TbPtNiSi2 (P4/nmm)

The starting structure is that of YPt2Si2 (P4/nmm), with Y replaced by Tb, and the Pt on one of its sites replaced by Ni.

Method
VASP relaxed the atoms and the lattice in PBE, with PBE PAW potentials (Si, Ni_pv, Tb_3, Pt), a 520 eV cutoff, Gaussian smearing of 0.1 eV and 7×7×3 k-points along the computed cell's own vectors. The spins are collinear and spin–orbit coupling is left out, so no moment has an orbital part. An atom's moment is the part within a sphere round it, so the atoms' moments needn't add up to the cell's.

Computing times, on virtual CPUs of a shared Intel Xeon server
Method | k-points | Work | Runs | Total CPU time
PBE (VASP) | 7×7×3 | 1 cell of 10 atoms, relaxed | 6 | 86 min
A total includes any relaxation, mostly from another method's geometry, and further runs for band edges, spin states, other properties or references, whose cells and meshes can differ.

The 4f electrons of Tb are frozen in the core, as in Tb³⁺, so no computed moment includes theirs. By Hund's rules the free ion has 9 μB, from spin and orbit together, and a crystal's field can lower that. The PBE formation energy is against the pure elements, each relaxed by the same method, and has no fitted corrections. In a test on known compounds, such values lay typically 0.05 eV per atom from measured enthalpies, and over 0.18 in one case of ten. It doesn't show whether the crystal is stable against other compounds.

Structure
The crystal is tetragonal (P4/nmm). Its 10-atom cell in extended XYZ format, in Å:
10
Lattice="4.0432 0 0 0 4.0432 0 0 0 9.733" pbc="T T T"
Si 0 0 4.867
Si 2.022 2.022 4.867
Si 0 2.022 8.269
Si 2.022 0 1.464
Ni 0 2.022 6.006
Ni 2.022 0 3.727
Tb 0 2.022 2.567
Tb 2.022 0 7.166
Pt 0 0 0
Pt 2.022 2.022 0

Spin moments in μB, without the 4f electrons of Tb, in the same order of atoms:
PBE: 0.00 0.00 0.00 0.00 0.00 0.00 0.00 0.00 0.00 0.00

Results
Net spin moment of the 10-atom cell, without the 4f electrons of Tb: PBE gives 0.00 μB
Formation energy: PBE gives −0.972 eV/atom
Volume: PBE gives 15.91 Å³ per atom

In PBE the state given has no atom with a moment of 0.1 μB or more, and no gap or one of under 0.1 eV. Its spins started with sizes of 1.5 μB on Ni. The crystal was first relaxed from a start with parallel spins, and two other patterns of signs were then tried at that geometry. Both ended with much the same moments as the first. An order that wasn't tried may lie lower. The relaxation kept the symmetry of the atoms and their starting spins. Any distortions of under 0.02 Å were then averaged out.